Ga4C2SeS (Pc)

This crystal was modelled from Ga2CSe (R3m; itself made from GaAs by substitution) by making a 2 + 2 superlattice of Se and S (11-20) planes (on the ordered crystal's own axes).

Structure relaxed by PBEsol in the program GPAW. Also run on that structure: the hybrid PBE0@PBE (GPAW). Relaxed separately: the machine-learned potential PET-OMat-S.

Computing times, on virtual CPUs of a shared server
Method | k-points | One run
PBEsol (GPAW) | 5×4×4 | 3.8 min on 2 CPUs
PBE0@PBE (GPAW) | 3×2×2 | 92 s on 2 CPUs
PET-OMat-S | n/a | under 1 s on 1 CPU
One run is the wall time to compute the 16-atom cell from scratch, at fixed geometry with those k-points, plus any analysis of its bands, orbitals and charges, which differs between methods.

The PBE0@PBE k-mesh misses a band edge, which was reached by a step of 0.22 eV along the PBEsol bands. The formation energy's elemental references include diamond-cubic C and the S8 molecule.

Method | Band gap (eV) | Formation energy (eV/atom) | Volume per atom (Å³) | Bulk modulus (GPa)
PBEsol | 0.81 | 0.024 | 16.90 | n/a
PBE0@PBE | 2.28 | n/a | n/a | n/a
PET-OMat-S | n/a | 0.002 | 17.22 | 68

In PBEsol the gap is direct in this ordered cell; the valence edge is mainly C p and Ga p.

At 0 K, PET-OMat-S finds no imaginary vibration in a supercell of 64 atoms. In PBEsol it is unstable against its elements.

The crystal is monoclinic (Pc). Its primitive cell in extended XYZ format, in Å:
16
Lattice="1.8808 -5.8223 0 -6.575 0.0175 0 0 0 -7.0677" pbc="T T T"
C -4.624 -3.636 -7.06
C -4.62 -3.639 -3.543
C -5.561 -0.728 -1.758
C -5.564 -0.725 -5.309
Ga -4.333 -5.683 -7.067
Ga -4.289 -5.68 -3.533
Ga -5.229 -2.769 -1.768
Ga -5.274 -2.772 -5.301
Ga -2.747 -3.004 -7.026
Ga -2.733 -3.054 -3.578
Ga -3.674 -0.143 -1.722
Ga -3.687 -0.093 -5.343
S -2.208 -0.717 -7.05
S -1.267 -3.629 -5.318
Se -2.145 -0.689 -3.549
Se -1.205 -3.601 -1.752